Relaxed structures: BaAg2O2

Biaxial strain was applied to BaAg2O2 in the (110) plane. Positive strain is tensile. Indices refer to the conventional cell of the ordered crystal (I41/amd). The atoms and the rest of the lattice relaxed, so that the only stress is the imposed one.

BaAg2O2 (I41/amd), relaxed in PBEsol (VASP):
{"group": "I4_1/amd", "origin": 2, "cell": {"a": 5.819, "c": 10.768}, "sites": [["Ag", "8c", 0, 0, 0], ["Ba", "4b", 0, 0.25, 0.375], ["O", "8e", 0, 0.25, 0.1347]]}

BaAg2O2 (I41/amd), -0.5% biaxial strain in the (110) plane, relaxed in PBEsol (VASP):
{"group": "Fddd", "origin": 2, "cell": {"a": 8.187, "b": 8.289, "c": 10.714}, "sites": [["Ag", "16d", 0, 0, 0.5], ["Ba", "8a", 0.125, 0.125, 0.125], ["O", "16g", 0.125, 0.125, 0.3652]]}

BaAg2O2 (I41/amd), +0.5% biaxial strain in the (110) plane, relaxed in PBEsol (VASP):
{"group": "Fddd", "origin": 2, "cell": {"a": 8.17, "b": 8.27, "c": 10.822}, "sites": [["Ag", "16c", 0, 0, 0], ["Ba", "8b", 0.125, 0.125, 0.625], ["O", "16g", 0.125, 0.125, 0.3846]]}

BaAg2O2 (I41/amd), +1% biaxial strain in the (110) plane, relaxed in PBEsol (VASP):
{"group": "Fddd", "origin": 2, "cell": {"a": 8.114, "b": 8.311, "c": 10.876}, "sites": [["Ag", "16c", 0, 0, 0], ["Ba", "8b", 0.125, 0.125, 0.625], ["O", "16g", 0.125, 0.125, 0.3845]]}

BaAg2O2 (I41/amd), +1% biaxial strain in the (110) plane, other dimensions held, relaxed in PBEsol (VASP):
{"group": "Fddd", "origin": 2, "cell": {"a": 8.229, "b": 8.311, "c": 10.876}, "sites": [["Ag", "16c", 0, 0, 0], ["Ba", "8b", 0.125, 0.125, 0.625], ["O", "16g", 0.125, 0.125, 0.3838]]}
